Relaxed structures: La2AuAgAl6

A uniaxial stress strained La2AuAgAl6 along [010]. Positive strain is tensile. Indices refer to the conventional cell of the ordered crystal (Cmm2). On the tetragonal axes of the simpler crystal in which Ag and Au aren't told apart, [010] is of the type <110>. The atoms and the rest of the lattice relaxed, so that the only stress is the imposed one.

La2AuAgAl6 (P4mm), -2% uniaxial strain along [010], relaxed in PBEsol (GPAW):
{"group": "Cmm2", "cell": {"a": 6.012, "b": 6.15, "c": 11.033}, "sites": [["Ag", "2b", 0, 0.5, 0.8737], ["Al", "2a", 0, 0, 0.5994], ["Al", "2b", 0, 0.5, 0.1017], ["Al", "4c", 0.25, 0.25, 0.2487], ["Al", "4c", 0.25, 0.25, 0.7461], ["Au", "2a", 0, 0, 0.3732], ["La", "2a", 0, 0, 0.0097], ["La", "2b", 0, 0.5, 0.5068]]}

La2AuAgAl6 (P4mm), -1% uniaxial strain along [010], relaxed in PBEsol (GPAW):
{"group": "Cmm2", "cell": {"a": 6.074, "b": 6.142, "c": 10.988}, "sites": [["Ag", "2b", 0, 0.5, 0.8731], ["Al", "2a", 0, 0, 0.5994], ["Al", "2b", 0, 0.5, 0.1018], ["Al", "4c", 0.25, 0.25, 0.2489], ["Al", "4c", 0.25, 0.25, 0.7463], ["Au", "2a", 0, 0, 0.3725], ["La", "2a", 0, 0, 0.0098], ["La", "2b", 0, 0.5, 0.5069]]}

La2AuAgAl6 (P4mm), +1% uniaxial strain along [010], relaxed in PBEsol (GPAW):
{"group": "Cmm2", "cell": {"a": 6.129, "b": 6.196, "c": 10.899}, "sites": [["Ag", "2b", 0, 0.5, 0.1281], ["Al", "2a", 0, 0, 0.4004], ["Al", "2b", 0, 0.5, 0.898], ["Al", "4c", 0.25, 0.25, 0.2532], ["Al", "4c", 0.25, 0.25, 0.7507], ["Au", "2a", 0, 0, 0.6287], ["La", "2a", 0, 0, 0.99], ["La", "2b", 0, 0.5, 0.493]]}

La2AuAgAl6 (P4mm), +2% uniaxial strain along [010], relaxed in PBEsol (GPAW):
{"group": "Cmm2", "cell": {"a": 6.122, "b": 6.258, "c": 10.856}, "sites": [["Ag", "2b", 0, 0.5, 0.1287], ["Al", "2a", 0, 0, 0.4002], ["Al", "2b", 0, 0.5, 0.8979], ["Al", "4c", 0.25, 0.25, 0.253], ["Al", "4c", 0.25, 0.25, 0.7505], ["Au", "2a", 0, 0, 0.6294], ["La", "2a", 0, 0, 0.99], ["La", "2b", 0, 0.5, 0.493]]}

La2AuAgAl6 (P4mm), +2% uniaxial strain along [010], other dimensions held, relaxed in PBEsol (GPAW):
{"group": "Cmm2", "cell": {"a": 6.136, "b": 6.258, "c": 10.944}, "sites": [["Ag", "2b", 0, 0.5, 0.1284], ["Al", "2a", 0, 0, 0.4007], ["Al", "2b", 0, 0.5, 0.8981], ["Al", "4c", 0.25, 0.25, 0.2532], ["Al", "4c", 0.25, 0.25, 0.7504], ["Au", "2a", 0, 0, 0.6291], ["La", "2a", 0, 0, 0.9897], ["La", "2b", 0, 0.5, 0.4929]]}
